Crystal record: Co2Pt2GaGe (P-6m2)

This crystal was built from Co2Ni2SiGe (P-6m2; itself made from Co2Ge by substitution) by replacing Ni by Pt, then replacing Si by Ga.

PBEsol: plane-wave DFT (VASP), gave the structure
MACE-MPA-0: machine-learned potential, relaxed for itself
PBE: plane-wave DFT (our DFT code), at the PBEsol geometry

Computing times, on virtual CPUs of a shared Intel Xeon (Granite Rapids) server
Method | k-points | One run
PBEsol (VASP) | 10×10×7 | not given
PBE (our DFT code) | 10×10×7 | 3.1 min on 1 CPU
MACE-MPA-0 | n/a | under 1 s on 1 CPU
One run is the wall time to compute the 6-atom cell from scratch, at fixed geometry with those k-points, plus any analysis of its bands, orbitals and charges, which differs between methods.

A machine-learned potential finds that this structure, once disturbed, distorts and gains at least 60 meV per atom. The density of states is a broadened average over interpolated bands, and can be 20% or more from the value at the Fermi level itself. The spins were started parallel, and another order may lie lower.

The crystal is hexagonal (P-6m2). Its primitive cell in POSCAR format:
Co2Pt2GaGe
1.0
4.2174 0 0
-2.1087 3.6524 0
0 0 5.2307
Ga Co Pt Ge
1 2 2 1
Direct
0 0 0
0.6667 0.3333 0.2486
0.6667 0.3333 0.7514
0.3333 0.6667 0
0 0 0.5
0.3333 0.6667 0.5

Method | Formation energy (eV/atom) | Spin moment per atom (μB) | Volume per atom (Å³) | Density of states at E_F (states/eV per atom)
PBEsol | −0.221 | 0.38 | 13.43 | 0.98
MACE-MPA-0 | −0.229 | n/a | 13.92 | n/a
PBE | n/a | 0.40 | n/a | 0.84

It has no band gap in PBEsol, and the states at the Fermi level are mainly Co d.

At 0 K, MACE-MPA-0 finds it unstable against strain.